Computed properties of Zn2SnGeS6 (R3)

Zn2SnGeS6 was modelled from ZnSnS3 (Cm; itself made from In2Se3 by substitution) by relaxing it anew from a structure of space group R3c, then replacing 50% of the Sn by Ge in an ordered pattern.

The geometry is from PBE (GPAW, 550 eV cutoff) under symmetry constraints. Single-point runs followed with the hybrid PBE0@PBE (GPAW). Values from the machine-learned potential PET-MAD-S 1.6+D3(BJ) follow a separate relaxation.

Computing times, on virtual CPUs of a shared server
Method | k-points | One run
PBE (GPAW) | 5×5×5 | 3.9 min on 2 CPUs
revTPSS (VASP) | 5×5×5 | not given
PBE0@PBE (GPAW) | 3×3×3 | 2.7 min on 2 CPUs
PET-MAD-S 1.6+D3(BJ) | n/a | under 1 s on 1 CPU
One run is the wall time to compute the 10-atom cell from scratch, at fixed geometry with those k-points, plus any analysis of its bands, orbitals and charges, which differs between methods.

The PBE0@PBE k-mesh misses a band edge, which was reached by a step of 0.17 eV along the PBE bands. The formation energy's elemental references include the S8 molecule.

The crystal is trigonal (R3). Its primitive cell in POSCAR format:
Zn2SnGeS6
1.0
3.1605 1.8247 5.6914
-3.1605 1.8247 5.6914
0 -3.6494 5.6914
S Zn Ge Sn
6 2 1 1
Direct
0.1104 0.4106 0.7927
0.4106 0.7927 0.1104
0.7927 0.1104 0.4106
0.5902 0.3132 0.8986
0.3132 0.8986 0.5902
0.8986 0.5902 0.3132
0.204 0.204 0.204
0.7075 0.7075 0.7075
0.4983 0.4983 0.4983
0.9955 0.9955 0.9955

At 0 K, PET-MAD-S 1.6+D3(BJ) finds no imaginary vibration in a supercell of 80 atoms.

Property | Method and value
Band gap (eV) | PBE gives 0.08, PBE0@PBE gives 1.31
Formation energy (eV/atom) | PBE gives −0.332, PET-MAD-S 1.6+D3(BJ) gives −0.539
Volume per atom (Å³) | PBE gives 19.69, PET-MAD-S 1.6+D3(BJ) gives 18.84
Bulk modulus (GPa) | PET-MAD-S 1.6+D3(BJ) gives 91

G0W0@PBEsol in the program VASP has no result, as it needs a gap in the underlying bands, and they have none.